Relaxed structures: Na2AgSn

A uniaxial stress strained Na2AgSn along [0001]. Positive strain is tensile. The atoms and the rest of the lattice relaxed, so that the only stress is the imposed one.

Na2AgSn (P63/mmc), +0.75% uniaxial strain along [0001], relaxed in PBE (GPAW):
{"group": "P6_3/mmc", "cell": {"a": 4.857, "c": 10.498}, "sites": [["Ag", "2b", 0, 0, 0.25], ["Na", "4f", "1/3", "2/3", 0.5849], ["Sn", "2c", "1/3", "2/3", 0.25]]}

Na2AgSn (P63/mmc), +1.5% uniaxial strain along [0001], relaxed in PBE (GPAW):
{"group": "P6_3/mmc", "cell": {"a": 4.853, "c": 10.576}, "sites": [["Ag", "2b", 0, 0, 0.25], ["Na", "4f", "1/3", "2/3", 0.5854], ["Sn", "2c", "1/3", "2/3", 0.25]]}

Na2AgSn (P63/mmc), +2.25% uniaxial strain along [0001], relaxed in PBE (GPAW):
{"group": "P6_3/mmc", "cell": {"a": 4.849, "c": 10.654}, "sites": [["Ag", "2b", 0, 0, 0.25], ["Na", "4f", "1/3", "2/3", 0.5859], ["Sn", "2c", "1/3", "2/3", 0.25]]}

Na2AgSn (P63/mmc), +2.25% uniaxial strain along [0001], other dimensions held, relaxed in PBE (GPAW):
{"group": "P6_3/mmc", "cell": {"a": 4.861, "c": 10.654}, "sites": [["Ag", "2b", 0, 0, 0.25], ["Na", "4f", "1/3", "2/3", 0.5861], ["Sn", "2c", "1/3", "2/3", 0.25]]}
